Relaxed structures: Mn3ZnC

The amount of P in Mn3ZnC was varied, by putting it in place of one C atom in cells of 35 and 20 atoms. In each cell the atoms and the lattice relaxed.

Mn3ZnC (Pm-3m), spin-polarized, relaxed in PBEsol:
{"group": "Pm-3m", "cell": {"a": 3.783}, "sites": [["C", "1b", 0.5, 0.5, 0.5], ["Mn", "3c", 0, 0.5, 0.5], ["Zn", "1a", 0, 0, 0]]}

Mn3ZnC (Pm-3m), spin-polarized, relaxed in HSE12s (doubtful):
{"group": "Pm-3m", "cell": {"a": 4.157}, "sites": [["C", "1b", 0.5, 0.5, 0.5], ["Mn", "3c", 0, 0.5, 0.5], ["Zn", "1a", 0, 0, 0]]}

P substituting for C in Mn3ZnC (Pm-3m), 14.3% P, spin-polarized, relaxed in PBEsol:
{"group": "R-3", "cell": {"a": 14.337, "c": 6.636}, "sites": [["C", "18f", 0.054, 0.247, 0.1506], ["Mn", "9e", 0, 0.5, 0], ["Mn", "18f", 0.0254, 0.1302, 0.3156], ["Mn", "18f", 0.0262, 0.6235, 0.3467], ["Mn", "18f", 0.0702, 0.8519, 0.9987], ["P", "3b", 0, 0, 0.5], ["Zn", "3a", 0, 0, 0], ["Zn", "18f", 0.0472, 0.236, 0.6635]]}

P substituting for C in Mn3ZnC (Pm-3m), 25% P, spin-polarized, relaxed in PBEsol:
{"group": "Im-3m", "cell": {"a": 7.729}, "sites": [["C", "6b", 0, 0, 0.5], ["Mn", "12d", 0, 0.25, 0.5], ["Mn", "12e", 0, 0, 0.2673], ["P", "2a", 0, 0, 0], ["Zn", "8c", 0.25, 0.25, 0.25]]}

P substituting for C in Mn3ZnC (Pm-3m), 25% P, spin-polarized, relaxed in HSE12s (doubtful):
{"group": "Im-3m", "cell": {"a": 8.566}, "sites": [["C", "6b", 0, 0, 0.5], ["Mn", "12d", 0, 0.25, 0.5], ["Mn", "12e", 0, 0, 0.2684], ["P", "2a", 0, 0, 0], ["Zn", "8c", 0.25, 0.25, 0.25]]}

P substituting for C in Mn3ZnC (Pm-3m), 25% P, spin-polarized, relaxed in HSE06 (doubtful):
{"group": "Im-3m", "cell": {"a": 8.404}, "sites": [["C", "6b", 0, 0, 0.5], ["Mn", "12d", 0, 0.25, 0.5], ["Mn", "12e", 0, 0, 0.2675], ["P", "2a", 0, 0, 0], ["Zn", "8c", 0.25, 0.25, 0.25]]}
